Orthorhombic Pr3FeGeSi from first principles

The starting structure is that of Pr3CoGe2 (Pnma), with Co replaced by Fe, and the Ge on one of its sites replaced by Si.

VASP relaxed the atoms and the lattice in PBE, with PBE PAW potentials (Si, Fe_pv, Ge_d, Pr_3), a 520 eV cutoff, Gaussian smearing of 0.1 eV and 2×6×2 k-points along the computed cell's own vectors. The spins are collinear and spin–orbit coupling is left out, so no moment has an orbital part. An atom's moment is the part within a sphere round it, so the atoms' moments needn't add up to the cell's. In a test, such moments on V to Ni lay typically 0.2 to 0.4 μB from measured ordered moments. In a test, a search of spin orders like the one below ended with antiparallel spins for three in four known antiferromagnets, and with parallel ones for seven in eight ferromagnets.

Computing times, on virtual CPUs of a shared Intel Xeon server
Method | k-points | Work | Runs | Total CPU time
PBE (VASP) | 2×6×2 | 1 cell of 24 atoms, relaxed | 6 | 9.5 h
A total includes any relaxation, mostly from another method's geometry, and further runs for band edges, spin states, other properties or references, whose cells and meshes can differ.

The 4f electrons of Pr are frozen in the core, as in Pr³⁺, so no computed moment includes theirs. By Hund's rules the free ion has 3.2 μB, from spin and orbit together, and a crystal's field can lower that. The PBE formation energy is against the pure elements, each relaxed by the same method, and has no fitted corrections. In a test on known compounds, such values lay typically 0.05 eV per atom from measured enthalpies, and over 0.18 in one case of ten. It doesn't show whether the crystal is stable against other compounds.

The crystal is orthorhombic (Pnma). Its 24-atom cell in fractional coordinates:
a, b, c = 11.996, 4.288, 11.665 Å; α, β, γ = 90°, 90°, 90°
Si 0.8008 0.25 0.4885
Si 0.3008 0.25 0.0115
Si 0.1992 0.75 0.5115
Si 0.6992 0.75 0.9885
Fe 0.6335 0.25 0.3691
Fe 0.1335 0.25 0.1309
Fe 0.3665 0.75 0.6309
Fe 0.8665 0.75 0.8691
Ge 0.9702 0.25 0.8152
Ge 0.4702 0.25 0.6848
Ge 0.0298 0.75 0.1848
Ge 0.5298 0.75 0.3152
Pr 0.8797 0.25 0.0588
Pr 0.3797 0.25 0.4412
Pr 0.1203 0.75 0.9412
Pr 0.6203 0.75 0.5588
Pr 0.5575 0.25 0.1237
Pr 0.0575 0.25 0.3763
Pr 0.4425 0.75 0.8763
Pr 0.9425 0.75 0.6237
Pr 0.7146 0.25 0.7979
Pr 0.2146 0.25 0.7021
Pr 0.2854 0.75 0.2021
Pr 0.7854 0.75 0.2979

Spin moments in μB, without the 4f electrons of Pr, in the same order of atoms:
PBE: 0.02 0.02 0.02 0.02 1.85 1.85 1.85 1.85 0.02 0.02 0.02 0.02 −0.14 −0.14 −0.14 −0.14 −0.12 −0.12 −0.12 −0.12 −0.16 −0.16 −0.16 −0.16

Net spin moment of the 24-atom cell, without the 4f electrons of Pr: PBE gives 3.95 μB
Formation energy: PBE gives −0.507 eV/atom
Volume: PBE gives 25.00 Å³ per atom

In PBE the state given has parallel spins, and no gap or one of under 0.1 eV. Its spins started with sizes of 3 μB on Fe. The crystal was first relaxed from a start with parallel spins, and two other patterns of signs were then tried at that geometry. The first state is the one given. The nearest other had antiparallel spins that cancel, and lay 15 meV per atom of Fe above it. An order that wasn't tried may lie lower. The relaxation kept the symmetry of the atoms and their starting spins. Any distortions of under 0.02 Å were then averaged out.